RbScI4O12 (C2)

This crystal was modelled from RbAuI4O12 (C2) by replacing Au by Sc.

How was it computed?
We optimised the atoms and lattice with plane-wave HSE06 in VASP, keeping the symmetry. For comparison we relaxed it with r2SCAN (VASP) and the machine-learned potential MACE-MPA-0.

Computing times, on virtual CPUs of a shared Intel Xeon server
Method | k-points | One run
HSE06 (VASP) | 3×3×2 | 21 min on 16 CPUs
r2SCAN (VASP) | 4×4×3 | 5.2 min on 4 CPUs
M06-HF (VASP) | 2×2×2 | 10 min on 16 CPUs
MACE-MPA-0 | n/a | under 1 s on 1 CPU
One run is the wall time to compute the 18-atom cell from scratch, at fixed geometry with those k-points, plus any analysis of its bands, orbitals and charges, which differs between methods. Semilocal runs correct the energies, forces and stresses of HSE06 (VASP) for a coarse k-mesh, and a single run's time leaves them out.

An atom moved by 1.1 Å as the cell relaxed, so its bonds may not be those that it was built with. Spin-orbit coupling is left out of the properties listed below, though the crystal holds I. The formation energy's elemental references include the I2 molecule. The HSE06 k-mesh is coarse, which can put its gap about 0.1 eV off.

What does the calculation predict?
Property | Method and value
Band gap (eV) | HSE06 gives 4.98, r2SCAN gives 3.95
Formation energy (eV/atom) | HSE06 gives −0.965, r2SCAN gives −1.109, MACE-MPA-0 gives −1.168
Volume per atom (Å³) | HSE06 gives 17.85, r2SCAN gives 16.86, MACE-MPA-0 gives 19.22
Harmonic-mean electron mass (m_e) | r2SCAN gives 1.298

In HSE06 the gap is nearly direct; the valence edge is mainly O p. M06-HF typically makes a semiconductor's gap 4.5 eV too wide. The hybrid M06-HF in the program VASP disagrees on the band gap, giving 11.30 eV.

What is known of its stability?
At 0 K, MACE-MPA-0 finds a vibration that is very soft or unstable.

Where are the atoms?
Monoclinic, C2 (No. 5), with a = 13.217 Å, b = 5.601 Å, c = 9.249 Å, β = 110.2°
O 4c (0.0233, 0.504, 0.191), 4c (0.0967, 0.088, 0.732), 4c (0.1076, 0.314, 0.482), 4c (0.3964, 0.295, 0.552), 4c (0.2041, 0.235, 0.022), 4c (0.1990, 0.792, 0.199)
Rb 2a (0, 0.975, 0)
I 4c (0.1384, 0.537, 0.360), 4c (0.3244, 0.844, 0.168)
Sc 2b (0, 0.050, 1/2)